Relaxed structures: LiCoO2

In LiCoO2, every O atom was replaced by Se or Te. Each began in the structure of LiCoO2, and the atoms and the lattice relaxed within its symmetry.

LiCoSe2 (R-3m), relaxed in PBEsol (VASP):
{"group": "R-3m", "cell": {"a": 3.548, "c": 18.02}, "sites": [["Co", "3b", 0, 0, 0.5], ["Li", "3a", 0, 0, 0], ["Se", "6c", 0, 0, 0.2337]]}

LiCoSe2 (R-3m), relaxed in WC (SIESTA):
{"group": "R-3m", "cell": {"a": 3.573, "c": 18.271}, "sites": [["Co", "3b", 0, 0, 0.5], ["Li", "3a", 0, 0, 0], ["Se", "6c", 0, 0, 0.2346]]}

LiCoTe2 (R-3m), relaxed in PBEsol (VASP):
{"group": "R-3m", "cell": {"a": 3.781, "c": 19.952}, "sites": [["Co", "3b", 0, 0, 0.5], ["Li", "3a", 0, 0, 0], ["Te", "6c", 0, 0, 0.2327]]}
